Computed properties of Li2AuAlAs2 (R3m)

The starting structure is that of LiZnP (F-43m), with P replaced by As and Zn replaced by equal parts of Au and Al in one ordered arrangement.

How was it computed?
GPAW relaxed the cell in PBEsol, with GPAW's PBE PAW data sets, plane waves to 550 eV, Gaussian smearing of 0.1 eV. A copy was also relaxed with the machine-learned potential MACE-MPA-0.

Computing times, on virtual CPUs of a shared server
Method | k-points | One run
PBEsol (GPAW) | 10×10×10 | 4.4 min on 2 CPUs
r2SCAN+D3(BJ) (GPAW) | 10×10×10 | 19 min on 2 CPUs
MACE-MPA-0 | n/a | under 1 s on 1 CPU
One run is the wall time to compute the 6-atom cell from scratch, at fixed geometry with those k-points, plus any analysis of its bands, orbitals and charges, which differs between methods.

The density of states is a broadened average over interpolated bands, and can be 20% or more from the value at the Fermi level itself.

Where are the atoms?
data_Li2AuAlAs2
_symmetry_space_group_name_H-M 'R3m'
_symmetry_Int_Tables_number 160
_cell_length_a 4.267
_cell_length_b 4.267
_cell_length_c 20.768
_cell_angle_alpha 90
_cell_angle_beta 90
_cell_angle_gamma 120
loop_
_atom_site_label
_atom_site_fract_x
_atom_site_fract_y
_atom_site_fract_z
Li1 0 0 0.3599
Li2 0 0 0.8881
Al1 0 0 0.122
As1 0 0 0.006
As2 0 0 0.4976
Au1 0 0 0.6264

What is known of its stability?
At 0 K, MACE-MPA-0 finds no imaginary vibration in a supercell of 24 atoms.

What does the calculation predict?
Property | Method and value
Formation energy (eV/atom) | PBEsol gives −0.438, MACE-MPA-0 gives −0.436
Volume per atom (Å³) | PBEsol gives 18.20, MACE-MPA-0 gives 18.82
Bulk modulus (GPa) | MACE-MPA-0 gives 56
Density of states at E_F (states/eV per atom) | PBEsol gives 0.11

It has no band gap in PBEsol.